Relaxed structures: Cd5ZnSe2Te4

In Cd5ZnSe2Te4, one Te atom in 16 (site 2 of 4) was replaced by As, Br or Sb. All runs used one cell of 48 atoms, in which the atoms and the lattice relaxed.

Cd5ZnSe2Te4 (P3m1), relaxed in r2SCAN:
{"group": "P3m1", "cell": {"a": 4.483, "c": 22.013}, "sites": [["Cd", "1a", 0, 0, 0.4994], ["Cd", "1a", 0, 0, 0.9895], ["Cd", "1b", "1/3", "2/3", 0.3431], ["Cd", "1b", "1/3", "2/3", 0.833], ["Cd", "1c", "2/3", "1/3", 0.1659], ["Se", "1a", 0, 0, 0.379], ["Se", "1a", 0, 0, 0.8691], ["Te", "1b", "1/3", "2/3", 0.2143], ["Te", "1b", "1/3", "2/3", 0.7039], ["Te", "1c", "2/3", "1/3", 0.0378], ["Te", "1c", "2/3", "1/3", 0.5474], ["Zn", "1c", "2/3", "1/3", 0.6677]]}

Cd5ZnSe2Te4 (P3m1), relaxed in r2SCAN+D3(BJ):
{"group": "P3m1", "cell": {"a": 4.456, "c": 21.89}, "sites": [["Cd", "1a", 0, 0, 0.3432], ["Cd", "1a", 0, 0, 0.833], ["Cd", "1b", "1/3", "2/3", 0.4994], ["Cd", "1b", "1/3", "2/3", 0.9893], ["Cd", "1c", "2/3", "1/3", 0.1658], ["Se", "1b", "1/3", "2/3", 0.3789], ["Se", "1b", "1/3", "2/3", 0.8689], ["Te", "1a", 0, 0, 0.2145], ["Te", "1a", 0, 0, 0.7039], ["Te", "1c", "2/3", "1/3", 0.0378], ["Te", "1c", "2/3", "1/3", 0.5476], ["Zn", "1c", "2/3", "1/3", 0.6678]]}

Cd5ZnSe2Te4 (P3m1), relaxed in r2SCAN0:
{"group": "P3m1", "cell": {"a": 4.465, "c": 21.946}, "sites": [["Cd", "1a", 0, 0, 0.1668], ["Cd", "1a", 0, 0, 0.6571], ["Cd", "1b", "1/3", "2/3", 0.8341], ["Cd", "1c", "2/3", "1/3", 0.0103], ["Cd", "1c", "2/3", "1/3", 0.5008], ["Se", "1c", "2/3", "1/3", 0.1306], ["Se", "1c", "2/3", "1/3", 0.6212], ["Te", "1a", 0, 0, 0.2958], ["Te", "1a", 0, 0, 0.7858], ["Te", "1b", "1/3", "2/3", 0.4529], ["Te", "1b", "1/3", "2/3", 0.9621], ["Zn", "1b", "1/3", "2/3", 0.3324]]}

As substituting for Te (site 2 of 4) in Cd5ZnSe2Te4 (P3m1), 1 in 16, spin-polarized, relaxed in r2SCAN:
{"group": "P3m1", "cell": {"a": 8.917, "c": 22.024}, "sites": [["As", "1a", 0, 0, 0.5497], ["Cd", "1a", 0, 0, 0.1659], ["Cd", "1b", "1/3", "2/3", 0.3469], ["Cd", "1b", "1/3", "2/3", 0.8315], ["Cd", "1c", "2/3", "1/3", 0.5011], ["Cd", "1c", "2/3", "1/3", 0.9886], ["Cd", "3d", 0.0015, 0.5007, 0.1662], ["Cd", "3d", 0.1537, 0.3073, 0.5023], ["Cd", "3d", 0.1667, 0.3334, 0.9884], ["Cd", "3d", 0.3327, 0.1663, 0.3442], ["Cd", "3d", 0.3333, 0.1667, 0.831], ["Se", "1c", "2/3", "1/3", 0.3802], ["Se", "1c", "2/3", "1/3", 0.8686], ["Se", "3d", 0.166, 0.332, 0.3812], ["Se", "3d", 0.1666, 0.3332, 0.8685], ["Te", "1a", 0, 0, 0.038], ["Te", "1b", "1/3", "2/3", 0.217], ["Te", "1b", "1/3", "2/3", 0.7029], ["Te", "3d", 0.0003, 0.5001, 0.0382], ["Te", "3d", 0.0047, 0.5024, 0.5463], ["Te", "3d", 0.3316, 0.1658, 0.7024], ["Te", "3d", 0.3335, 0.1667, 0.2151], ["Zn", "1a", 0, 0, 0.6589], ["Zn", "3d", 0.5009, 0.0019, 0.6663]]}

As substituting for Te (site 2 of 4) in Cd5ZnSe2Te4 (P3m1), 1 in 16, spin-polarized, relaxed in PBEsol:
{"group": "P3m1", "cell": {"a": 8.834, "c": 21.814}, "sites": [["As", "1a", 0, 0, 0.5495], ["Cd", "1a", 0, 0, 0.166], ["Cd", "1b", "1/3", "2/3", 0.3467], ["Cd", "1b", "1/3", "2/3", 0.8314], ["Cd", "1c", "2/3", "1/3", 0.5015], ["Cd", "1c", "2/3", "1/3", 0.9886], ["Cd", "3d", 0.0013, 0.5007, 0.1661], ["Cd", "3d", 0.1538, 0.3077, 0.5022], ["Cd", "3d", 0.1666, 0.3333, 0.9884], ["Cd", "3d", 0.3327, 0.1664, 0.3443], ["Cd", "3d", 0.3334, 0.1667, 0.8309], ["Se", "1c", "2/3", "1/3", 0.3803], ["Se", "1c", "2/3", "1/3", 0.8686], ["Se", "3d", 0.1661, 0.3322, 0.3811], ["Se", "3d", 0.1666, 0.3332, 0.8685], ["Te", "1a", 0, 0, 0.0382], ["Te", "1b", "1/3", "2/3", 0.2168], ["Te", "1b", "1/3", "2/3", 0.7029], ["Te", "3d", 0.0002, 0.5001, 0.0383], ["Te", "3d", 0.0053, 0.5027, 0.5462], ["Te", "3d", 0.3313, 0.1657, 0.7023], ["Te", "3d", 0.3336, 0.1668, 0.2152], ["Zn", "1a", 0, 0, 0.6593], ["Zn", "3d", 0.5009, 0.0018, 0.6664]]}

As substituting for Te (site 2 of 4) in Cd5ZnSe2Te4 (P3m1), 1 in 16, spin-polarized, relaxed in r2SCAN+D3(BJ):
{"group": "P3m1", "cell": {"a": 8.862, "c": 21.903}, "sites": [["As", "1a", 0, 0, 0.5499], ["Cd", "1a", 0, 0, 0.1659], ["Cd", "1b", "1/3", "2/3", 0.3471], ["Cd", "1b", "1/3", "2/3", 0.8314], ["Cd", "1c", "2/3", "1/3", 0.5013], ["Cd", "1c", "2/3", "1/3", 0.9884], ["Cd", "3d", 0.0016, 0.5008, 0.1661], ["Cd", "3d", 0.1535, 0.3071, 0.5021], ["Cd", "3d", 0.1666, 0.3333, 0.9882], ["Cd", "3d", 0.3328, 0.1664, 0.3444], ["Cd", "3d", 0.3334, 0.1667, 0.8309], ["Se", "1c", "2/3", "1/3", 0.3803], ["Se", "1c", "2/3", "1/3", 0.8684], ["Se", "3d", 0.166, 0.332, 0.3812], ["Se", "3d", 0.1666, 0.3331, 0.8683], ["Te", "1a", 0, 0, 0.0381], ["Te", "1b", "1/3", "2/3", 0.2173], ["Te", "1b", "1/3", "2/3", 0.7029], ["Te", "3d", 0.0003, 0.5001, 0.0383], ["Te", "3d", 0.0052, 0.5026, 0.5464], ["Te", "3d", 0.3315, 0.1658, 0.7023], ["Te", "3d", 0.3336, 0.1668, 0.2154], ["Zn", "1a", 0, 0, 0.6592], ["Zn", "3d", 0.5008, 0.0017, 0.6664]]}

Br substituting for Te (site 2 of 4) in Cd5ZnSe2Te4 (P3m1), 1 in 16, relaxed in r2SCAN:
{"group": "P3m1", "cell": {"a": 8.985, "c": 22.033}, "sites": [["Br", "1a", 0, 0, 0.5453], ["Cd", "1a", 0, 0, 0.1649], ["Cd", "1b", "1/3", "2/3", 0.3433], ["Cd", "1b", "1/3", "2/3", 0.8354], ["Cd", "1c", "2/3", "1/3", 0.4958], ["Cd", "1c", "2/3", "1/3", 0.9888], ["Cd", "3d", 0.0005, 0.5003, 0.1653], ["Cd", "3d", 0.1667, 0.3334, 0.989], ["Cd", "3d", 0.1732, 0.3464, 0.4975], ["Cd", "3d", 0.3333, 0.1666, 0.8345], ["Cd", "3d", 0.3336, 0.1668, 0.3421], ["Se", "1c", "2/3", "1/3", 0.3772], ["Se", "1c", "2/3", "1/3", 0.868], ["Se", "3d", 0.1655, 0.3309, 0.3791], ["Se", "3d", 0.1665, 0.333, 0.8685], ["Te", "1a", 0, 0, 0.0369], ["Te", "1b", "1/3", "2/3", 0.2144], ["Te", "1b", "1/3", "2/3", 0.7048], ["Te", "3d", 0.3331, 0.1666, 0.2134], ["Te", "3d", 0.3344, 0.1672, 0.7032], ["Te", "3d", 0.5, 0.0001, 0.037], ["Te", "3d", 0.502, 0.004, 0.5487], ["Zn", "1a", 0, 0, 0.6797], ["Zn", "3d", 0.0029, 0.5015, 0.6701]]}

Br substituting for Te (site 2 of 4) in Cd5ZnSe2Te4 (P3m1), 1 in 16, relaxed in PBEsol:
{"group": "P3m1", "cell": {"a": 8.901, "c": 21.787}, "sites": [["Br", "1a", 0, 0, 0.5472], ["Cd", "1a", 0, 0, 0.1648], ["Cd", "1b", "1/3", "2/3", 0.3439], ["Cd", "1b", "1/3", "2/3", 0.8349], ["Cd", "1c", "2/3", "1/3", 0.4955], ["Cd", "1c", "2/3", "1/3", 0.9888], ["Cd", "3d", 0.0006, 0.5003, 0.1655], ["Cd", "3d", 0.1668, 0.3335, 0.9892], ["Cd", "3d", 0.1724, 0.3448, 0.4984], ["Cd", "3d", 0.3327, 0.1664, 0.8341], ["Cd", "3d", 0.3333, 0.1666, 0.3422], ["Se", "1c", "2/3", "1/3", 0.3765], ["Se", "1c", "2/3", "1/3", 0.8678], ["Se", "3d", 0.1655, 0.331, 0.3791], ["Se", "3d", 0.1665, 0.333, 0.8684], ["Te", "1a", 0, 0, 0.0369], ["Te", "1b", "1/3", "2/3", 0.2148], ["Te", "1b", "1/3", "2/3", 0.7044], ["Te", "3d", 0.3329, 0.1664, 0.2135], ["Te", "3d", 0.3345, 0.1673, 0.7031], ["Te", "3d", 0.5001, 0.0001, 0.0373], ["Te", "3d", 0.5024, 0.0048, 0.5485], ["Zn", "1a", 0, 0, 0.6759], ["Zn", "3d", 0.0021, 0.501, 0.6701]]}

Br substituting for Te (site 2 of 4) in Cd5ZnSe2Te4 (P3m1), 1 in 16, relaxed in r2SCAN+D3(BJ):
{"group": "P3m1", "cell": {"a": 8.931, "c": 21.886}, "sites": [["Br", "1a", 0, 0, 0.547], ["Cd", "1a", 0, 0, 0.1647], ["Cd", "1b", "1/3", "2/3", 0.3441], ["Cd", "1b", "1/3", "2/3", 0.8351], ["Cd", "1c", "2/3", "1/3", 0.4956], ["Cd", "1c", "2/3", "1/3", 0.9884], ["Cd", "3d", 0.0008, 0.5004, 0.1653], ["Cd", "3d", 0.1668, 0.3335, 0.9888], ["Cd", "3d", 0.1725, 0.3449, 0.4982], ["Cd", "3d", 0.3331, 0.1665, 0.8342], ["Cd", "3d", 0.3333, 0.1666, 0.3423], ["Se", "1c", "2/3", "1/3", 0.3767], ["Se", "1c", "2/3", "1/3", 0.8676], ["Se", "3d", 0.1653, 0.3307, 0.3794], ["Se", "3d", 0.1665, 0.333, 0.8681], ["Te", "1a", 0, 0, 0.0367], ["Te", "1b", "1/3", "2/3", 0.215], ["Te", "1b", "1/3", "2/3", 0.7046], ["Te", "3d", 0.333, 0.1665, 0.2136], ["Te", "3d", 0.3341, 0.1671, 0.703], ["Te", "3d", 0.5, 0.0001, 0.0371], ["Te", "3d", 0.5022, 0.0044, 0.5488], ["Zn", "1a", 0, 0, 0.6777], ["Zn", "3d", 0.0024, 0.5012, 0.6703]]}

Br substituting for Te (site 2 of 4) in Cd5ZnSe2Te4 (P3m1), 1 in 16, relaxed in HSE06:
{"group": "P3m1", "cell": {"a": 8.995, "c": 22.128}, "sites": [["Br", "1a", 0, 0, 0.5479], ["Cd", "1a", 0, 0, 0.1652], ["Cd", "1b", "1/3", "2/3", 0.3421], ["Cd", "1b", "1/3", "2/3", 0.8359], ["Cd", "1c", "2/3", "1/3", 0.4955], ["Cd", "1c", "2/3", "1/3", 0.9892], ["Cd", "3d", 0.0001, 0.5001, 0.1652], ["Cd", "3d", 0.1667, 0.3333, 0.9899], ["Cd", "3d", 0.1737, 0.3474, 0.4967], ["Cd", "3d", 0.3329, 0.1665, 0.8352], ["Cd", "3d", 0.3337, 0.1668, 0.3416], ["Se", "1c", "2/3", "1/3", 0.3773], ["Se", "1c", "2/3", "1/3", 0.8686], ["Se", "3d", 0.1656, 0.3312, 0.3789], ["Se", "3d", 0.1666, 0.3331, 0.8694], ["Te", "1a", 0, 0, 0.0374], ["Te", "1b", "1/3", "2/3", 0.2135], ["Te", "1b", "1/3", "2/3", 0.7055], ["Te", "3d", 0.3333, 0.1666, 0.2132], ["Te", "3d", 0.3336, 0.1668, 0.7041], ["Te", "3d", 0.5002, 0.0003, 0.0372], ["Te", "3d", 0.5019, 0.0038, 0.5483], ["Zn", "1a", 0, 0, 0.6752], ["Zn", "3d", 0.0027, 0.5013, 0.6692]]}

Sb substituting for Te (site 2 of 4) in Cd5ZnSe2Te4 (P3m1), 1 in 16, spin-polarized, relaxed in r2SCAN:
{"group": "P3m1", "cell": {"a": 8.94, "c": 22.114}, "sites": [["Cd", "1a", 0, 0, 0.1657], ["Cd", "1b", "1/3", "2/3", 0.3415], ["Cd", "1b", "1/3", "2/3", 0.8329], ["Cd", "1c", "2/3", "1/3", 0.5003], ["Cd", "1c", "2/3", "1/3", 0.99], ["Cd", "3d", 0.1627, 0.3253, 0.4979], ["Cd", "3d", 0.1665, 0.3331, 0.9892], ["Cd", "3d", 0.334, 0.167, 0.3426], ["Cd", "3d", 0.3344, 0.1672, 0.8333], ["Cd", "3d", 0.5002, 0.0004, 0.1653], ["Sb", "1a", 0, 0, 0.5501], ["Se", "1c", "2/3", "1/3", 0.38], ["Se", "1c", "2/3", "1/3", 0.8704], ["Se", "3d", 0.1667, 0.3334, 0.8694], ["Se", "3d", 0.1672, 0.3344, 0.3782], ["Te", "1a", 0, 0, 0.0381], ["Te", "1b", "1/3", "2/3", 0.2136], ["Te", "1b", "1/3", "2/3", 0.7041], ["Te", "3d", 0.0004, 0.5002, 0.038], ["Te", "3d", 0.0024, 0.5012, 0.5476], ["Te", "3d", 0.3336, 0.1668, 0.2144], ["Te", "3d", 0.3342, 0.1671, 0.705], ["Zn", "1a", 0, 0, 0.6669], ["Zn", "3d", 0.5005, 0.001, 0.668]]}

Sb substituting for Te (site 2 of 4) in Cd5ZnSe2Te4 (P3m1), 1 in 16, spin-polarized, relaxed in PBEsol:
{"group": "P3m1", "cell": {"a": 8.857, "c": 21.899}, "sites": [["Cd", "1a", 0, 0, 0.1658], ["Cd", "1b", "1/3", "2/3", 0.3413], ["Cd", "1b", "1/3", "2/3", 0.833], ["Cd", "1c", "2/3", "1/3", 0.5005], ["Cd", "1c", "2/3", "1/3", 0.9902], ["Cd", "3d", 0.1624, 0.3248, 0.4977], ["Cd", "3d", 0.1665, 0.333, 0.9893], ["Cd", "3d", 0.3341, 0.1671, 0.3426], ["Cd", "3d", 0.3345, 0.1673, 0.8334], ["Cd", "3d", 0.5002, 0.0004, 0.1653], ["Sb", "1a", 0, 0, 0.5501], ["Se", "1c", "2/3", "1/3", 0.3801], ["Se", "1c", "2/3", "1/3", 0.8704], ["Se", "3d", 0.1666, 0.3333, 0.8694], ["Se", "3d", 0.1673, 0.3345, 0.378], ["Te", "1a", 0, 0, 0.0383], ["Te", "1b", "1/3", "2/3", 0.2134], ["Te", "1b", "1/3", "2/3", 0.7042], ["Te", "3d", 0.0005, 0.5003, 0.038], ["Te", "3d", 0.0029, 0.5015, 0.5475], ["Te", "3d", 0.3337, 0.1669, 0.2144], ["Te", "3d", 0.3341, 0.167, 0.7049], ["Zn", "1a", 0, 0, 0.6673], ["Zn", "3d", 0.5004, 0.0008, 0.668]]}

Sb substituting for Te (site 2 of 4) in Cd5ZnSe2Te4 (P3m1), 1 in 16, spin-polarized, relaxed in r2SCAN+D3(BJ):
{"group": "P3m1", "cell": {"a": 8.884, "c": 21.994}, "sites": [["Cd", "1a", 0, 0, 0.1657], ["Cd", "1b", "1/3", "2/3", 0.3415], ["Cd", "1b", "1/3", "2/3", 0.8328], ["Cd", "1c", "2/3", "1/3", 0.5004], ["Cd", "1c", "2/3", "1/3", 0.9899], ["Cd", "3d", 0.1625, 0.325, 0.4978], ["Cd", "3d", 0.1665, 0.333, 0.989], ["Cd", "3d", 0.3341, 0.167, 0.3427], ["Cd", "3d", 0.3345, 0.1672, 0.8333], ["Cd", "3d", 0.5002, 0.0004, 0.1652], ["Sb", "1a", 0, 0, 0.5504], ["Se", "1c", "2/3", "1/3", 0.3801], ["Se", "1c", "2/3", "1/3", 0.8702], ["Se", "3d", 0.1667, 0.3333, 0.8692], ["Se", "3d", 0.1672, 0.3345, 0.3781], ["Te", "1a", 0, 0, 0.0383], ["Te", "1b", "1/3", "2/3", 0.2137], ["Te", "1b", "1/3", "2/3", 0.7041], ["Te", "3d", 0.0005, 0.5003, 0.038], ["Te", "3d", 0.0027, 0.5013, 0.5476], ["Te", "3d", 0.3337, 0.1668, 0.2146], ["Te", "3d", 0.3342, 0.1671, 0.7049], ["Zn", "1a", 0, 0, 0.6673], ["Zn", "3d", 0.5004, 0.0008, 0.6681]]}
